Relaxed structures: Mg5ZnN4

In Mg5ZnN4, one N atom in 16 (6-fold site) was replaced by Si, S or As. All runs used one cell of 40 atoms, in which the atoms and the lattice relaxed.

Si substituting for N (6-fold site) in Mg5ZnN4 (Pmmn), 1 in 16, spin-polarized, relaxed in r2SCAN:
40
Lattice="-6.8903 -0.0511 -5.2147 6.8903 -0.0511 -5.2147 0 -7.1113 -5.286" pbc="T T T"
Mg 0 -7.183 -14.507
Mg -1.683 -5.745 -11.844
Mg 1.683 -5.745 -11.844
Zn 0 -3.659 -11.631
N 0 -5.463 -10.455
N -3.486 -5.384 -10.496
N 3.486 -5.384 -10.496
N 0 -1.859 -10.403
Zn -3.581 -7.049 -9.326
Zn 3.581 -7.049 -9.326
Mg -5.26 -4.851 -9.255
Mg 5.26 -4.851 -9.255
Mg -1.805 -5.102 -9.227
Mg 1.805 -5.102 -9.227
Mg -1.674 -2.207 -9.147
Mg 1.674 -2.207 -9.147
N -1.809 -7.127 -8.115
N 1.809 -7.127 -8.115
N -1.697 -0.099 -8.06
N 1.697 -0.099 -8.06
N -1.852 -3.69 -7.723
N 1.852 -3.69 -7.723
N -5.152 -3.637 -7.523
N 5.152 -3.637 -7.523
Zn 0 -3.555 -7.012
Mg -1.737 -5.675 -6.597
Mg 1.737 -5.675 -6.597
Mg -5.274 -1.454 -6.482
Mg -1.945 -1.454 -6.536
Mg 1.945 -1.454 -6.536
Mg 5.274 -1.454 -6.482
Mg -3.474 -3.608 -6.371
Mg 3.474 -3.608 -6.371
N 0 -5.404 -5.325
N -3.6 -1.798 -5.243
N 3.6 -1.798 -5.243
Si 0 -2.311 -5.05
Mg 0 -0.043 -3.842
Mg -2.154 -2.071 -3.74
Mg 2.154 -2.071 -3.74

Si substituting for N (6-fold site) in Mg5ZnN4 (Pmmn), 1 in 16, spin-polarized, relaxed in PBEsol:
40
Lattice="-6.872 -0.0342 -5.2273 6.872 -0.0342 -5.2273 0 -7.0882 -5.2758" pbc="T T T"
Mg 0 -7.121 -14.515
Mg -1.692 -5.696 -11.867
Mg 1.692 -5.696 -11.867
Zn 0 -3.618 -11.638
N 0 -5.434 -10.476
N -3.484 -5.347 -10.505
N 3.484 -5.347 -10.505
N 0 -1.823 -10.418
Zn -3.575 -7.009 -9.338
Zn 3.575 -7.009 -9.338
Mg -5.24 -4.793 -9.261
Mg 5.24 -4.793 -9.261
Mg -1.792 -5.068 -9.246
Mg 1.792 -5.068 -9.246
Mg -1.676 -2.165 -9.157
Mg 1.676 -2.165 -9.157
N -1.802 -7.105 -8.131
N 1.802 -7.105 -8.131
N -1.699 -0.085 -8.08
N 1.699 -0.085 -8.08
N -1.85 -3.662 -7.735
N 1.85 -3.662 -7.735
N -5.133 -3.607 -7.501
N 5.133 -3.607 -7.501
Zn 0 -3.512 -7.091
Mg -1.726 -5.649 -6.603
Mg 1.726 -5.649 -6.603
Mg -5.261 -1.425 -6.492
Mg -1.893 -1.418 -6.52
Mg 1.893 -1.418 -6.52
Mg 5.261 -1.425 -6.492
Mg -3.452 -3.569 -6.351
Mg 3.452 -3.569 -6.351
N 0 -5.369 -5.319
N -3.58 -1.756 -5.247
N 3.58 -1.756 -5.247
Si 0 -2.439 -5.014
Mg 0 -0.063 -3.892
Mg -2.166 -2.067 -3.725
Mg 2.166 -2.067 -3.725

S substituting for N (6-fold site) in Mg5ZnN4 (Pmmn), 1 in 16, relaxed in r2SCAN:
40
Lattice="-6.8336 -0.0261 -5.1899 6.8336 -0.0261 -5.1899 0 -7.183 -5.2258" pbc="T T T"
Mg 0 -7.205 -14.452
N -1.69 -7.175 -13.273
N 1.69 -7.175 -13.273
Mg -1.638 -5.782 -11.701
Mg 1.638 -5.782 -11.701
Zn 0 -3.66 -11.565
N -3.421 -5.415 -10.412
N 3.421 -5.415 -10.412
N 0 -1.824 -10.365
N 0 -5.418 -10.329
Zn -3.476 -7.135 -9.245
Zn 3.476 -7.135 -9.245
Mg -5.172 -5.006 -9.119
Mg -1.783 -5.018 -9.112
Mg 1.783 -5.018 -9.112
Mg 5.172 -5.006 -9.119
Mg -1.658 -2.184 -9.116
Mg 1.658 -2.184 -9.116
Mg 0 -7.088 -9.029
N -1.79 -3.581 -7.593
N 1.79 -3.581 -7.593
N -5.126 -3.631 -7.524
N 5.126 -3.631 -7.524
Zn 0 -3.792 -6.732
Mg -2.01 -1.422 -6.602
Mg 2.01 -1.422 -6.602
Mg -1.746 -5.837 -6.489
Mg 1.746 -5.837 -6.489
Mg -5.214 -1.502 -6.475
Mg 5.214 -1.502 -6.475
Mg -3.446 -3.653 -6.345
Mg 3.446 -3.653 -6.345
N 0 -5.428 -5.274
S 0 -1.894 -5.192
N -3.521 -1.837 -5.218
N 3.521 -1.837 -5.218
Mg -2.053 -2.138 -3.774
Mg 2.053 -2.138 -3.774
N -1.777 -0.062 -2.814
N 1.777 -0.062 -2.814

S substituting for N (6-fold site) in Mg5ZnN4 (Pmmn), 1 in 16, relaxed in PBEsol:
40
Lattice="-6.8263 -0.0266 -5.1955 6.8263 -0.0266 -5.1955 0 -7.187 -5.2322" pbc="T T T"
Mg 0 -7.209 -14.481
N -1.69 -7.181 -13.297
N 1.69 -7.181 -13.297
Mg -1.631 -5.79 -11.719
Mg 1.631 -5.79 -11.719
Zn 0 -3.66 -11.568
N -3.417 -5.425 -10.424
N 3.417 -5.425 -10.424
N 0 -1.833 -10.375
N 0 -5.417 -10.341
Zn -3.476 -7.14 -9.265
Zn 3.476 -7.14 -9.265
Mg -5.169 -4.999 -9.134
Mg -1.784 -5.018 -9.124
Mg 1.784 -5.018 -9.124
Mg 5.169 -4.999 -9.134
Mg -1.651 -2.193 -9.119
Mg 1.651 -2.193 -9.119
Mg 0 -7.097 -9.046
N -1.787 -3.591 -7.592
N 1.787 -3.591 -7.592
N -5.127 -3.636 -7.525
N 5.127 -3.636 -7.525
Zn 0 -3.789 -6.732
Mg -2.015 -1.411 -6.605
Mg 2.015 -1.411 -6.605
Mg -1.748 -5.843 -6.504
Mg 1.748 -5.843 -6.504
Mg -5.213 -1.497 -6.48
Mg 5.213 -1.497 -6.48
Mg -3.443 -3.656 -6.343
Mg 3.443 -3.656 -6.343
N 0 -5.427 -5.29
S 0 -1.905 -5.202
N -3.522 -1.834 -5.218
N 3.522 -1.834 -5.218
Mg -2.056 -2.142 -3.773
Mg 2.056 -2.142 -3.773
N -1.783 -0.066 -2.826
N 1.783 -0.066 -2.826

As substituting for N (6-fold site) in Mg5ZnN4 (Pmmn), 1 in 16, relaxed in r2SCAN:
40
Lattice="-6.8535 -0.061 -5.1936 6.8535 -0.061 -5.1936 0 -7.1937 -5.2778" pbc="T T T"
Mg 0 -7.295 -14.499
N -1.693 -7.245 -13.323
N 1.693 -7.245 -13.323
Mg -1.651 -5.799 -11.789
Mg 1.651 -5.799 -11.789
Zn 0 -3.705 -11.592
N -3.447 -5.467 -10.466
N 3.447 -5.467 -10.466
N 0 -5.466 -10.395
N 0 -1.91 -10.359
Zn -3.528 -7.154 -9.294
Zn 3.528 -7.154 -9.294
Mg -1.797 -5.132 -9.186
Mg 1.797 -5.132 -9.186
Mg -5.234 -4.986 -9.218
Mg 5.234 -4.986 -9.218
Mg 0 -7.172 -9.112
Mg -1.654 -2.277 -9.105
Mg 1.654 -2.277 -9.105
N -1.819 -3.739 -7.665
N 1.819 -3.739 -7.665
N -5.129 -3.695 -7.528
N 5.129 -3.695 -7.528
Zn 0 -3.771 -6.824
Mg -1.757 -5.801 -6.571
Mg 1.757 -5.801 -6.571
Mg -5.245 -1.494 -6.456
Mg 5.245 -1.494 -6.456
Mg -1.99 -1.402 -6.54
Mg 1.99 -1.402 -6.54
Mg -3.446 -3.664 -6.367
Mg 3.446 -3.664 -6.367
N 0 -5.515 -5.353
N -3.57 -1.853 -5.218
N 3.57 -1.853 -5.218
As 0 -2.094 -5.14
Mg -2.092 -2.132 -3.75
Mg 2.092 -2.132 -3.75
N -1.798 -0.047 -2.813
N 1.798 -0.047 -2.813

As substituting for N (6-fold site) in Mg5ZnN4 (Pmmn), 1 in 16, relaxed in PBEsol:
40
Lattice="-6.8385 -0.0476 -5.2 6.8385 -0.0476 -5.2 0 -7.1894 -5.2658" pbc="T T T"
Mg 0 -7.257 -14.495
Mg -1.657 -5.785 -11.842
Mg 1.657 -5.785 -11.842
Zn 0 -3.68 -11.588
N -3.456 -5.444 -10.47
N 3.456 -5.444 -10.47
N 0 -5.48 -10.429
N 0 -1.902 -10.355
Zn -3.552 -7.1 -9.281
Zn 3.552 -7.1 -9.281
Mg -5.261 -4.852 -9.285
Mg 5.261 -4.852 -9.285
Mg -1.784 -5.105 -9.219
Mg 1.784 -5.105 -9.219
Mg 0 -7.189 -9.132
Mg -1.65 -2.231 -9.076
Mg 1.65 -2.231 -9.076
N -1.683 -0.112 -8.039
N 1.683 -0.112 -8.039
N -1.818 -3.74 -7.669
N 1.818 -3.74 -7.669
N -5.119 -3.684 -7.519
N 5.119 -3.684 -7.519
Zn 0 -3.751 -6.893
Mg -1.755 -5.796 -6.591
Mg 1.755 -5.796 -6.591
Mg -1.948 -1.401 -6.485
Mg 1.948 -1.401 -6.485
Mg -3.441 -3.645 -6.354
Mg 3.441 -3.645 -6.354
Mg -5.241 -1.461 -6.435
Mg 5.241 -1.461 -6.435
N 0 -5.528 -5.367
N -3.564 -1.833 -5.209
N 3.564 -1.833 -5.209
As 0 -2.237 -5.044
Mg -2.142 -2.091 -3.7
Mg 2.142 -2.091 -3.7
N -1.803 -0.053 -2.832
N 1.803 -0.053 -2.832
